Relaxed structures: GeSiO3

In GeSiO3, every Si atom was replaced by Sn or Hf. Each began in the structure of GeSiO3, and the atoms and the lattice relaxed within its symmetry.

GeHfO3 (Amm2), unstable to distortion according to a learned potential, relaxed in PBE (VASP):
{"group": "Amm2", "cell": {"a": 4.034, "b": 5.781, "c": 6.059}, "sites": [["Ge", "2a", 0, 0, 0.9014], ["Hf", "2b", 0.5, 0, 0.5095], ["O", "2a", 0, 0, 0.5847], ["O", "4e", 0.5, 0.2294, 0.8056]]}
